Crystal record: CdZn3SO3 (Pm)

CdZn3SO3 was built from CdZn3O4 (Amm2; itself made from ZnO by substitution) by replacing 25% of the O by S in an ordered pattern.

PBEsol: plane-wave DFT (our DFT code), gave the structure
PBE+U: plane-wave DFT (VASP; U = 7.5 eV on Zn d), at the PBEsol geometry
SevenNet-l3i5: machine-learned potential, relaxed for itself

Computing times, on virtual CPUs of a shared Intel Xeon (Granite Rapids) server
Method | k-points | One run
PBEsol (our DFT code) | 8×5×5 | 91 s on 1 CPU
PBE+U (VASP) | 8×5×5 | not given
SevenNet-l3i5 | n/a | under 1 s on 1 CPU
One run is the wall time to compute the 8-atom cell from scratch, at fixed geometry with those k-points, plus any analysis of its bands, orbitals and charges, which differs between methods.

The formation energy's elemental references include the S8 molecule.

The crystal is monoclinic (Pm). Its primitive cell in POSCAR format:
CdZn3SO3
1.0
3.4643 0 0
0 3.9263 3.8149
0 -4.466 4.3307
S O Zn Cd
1 3 3 1
Direct
0.5 0.7524 0.1474
0.5 0.2005 0.8048
0 0.7032 0.674
0 0.3026 0.3725
0.5 0.8353 0.7787
0 0.6672 0.3621
0 0.3182 0.6886
0.5 0.2205 0.1718

Cd has 3 O at 2.17 to 2.28 and 1 S at 2.56 Å.

Property | Method and value
Band gap (eV) | PBEsol gives 0.19, PBE+U gives 0.70
Formation energy (eV/atom) | PBEsol gives −1.122, SevenNet-l3i5 gives −1.100
Volume per atom (Å³) | PBEsol gives 14.74, SevenNet-l3i5 gives 15.54
Bulk modulus (GPa) | PBEsol gives 92, SevenNet-l3i5 gives 80
Harmonic-mean electron mass (m_e) | PBE+U gives 0.175
Harmonic-mean hole mass (m_e) | PBE+U gives 0.46
Shear modulus (GPa) | PBEsol gives 28, SevenNet-l3i5 gives 26

The PBEsol gap is so narrow that the bands may be crossed or inverted.

At 0 K, PBEsol finds no imaginary vibration at the zone centre. Its PBEsol energy of mixing from CdZn3O4 and CdZn3S4 in the Amm2 structure is +35 meV/atom.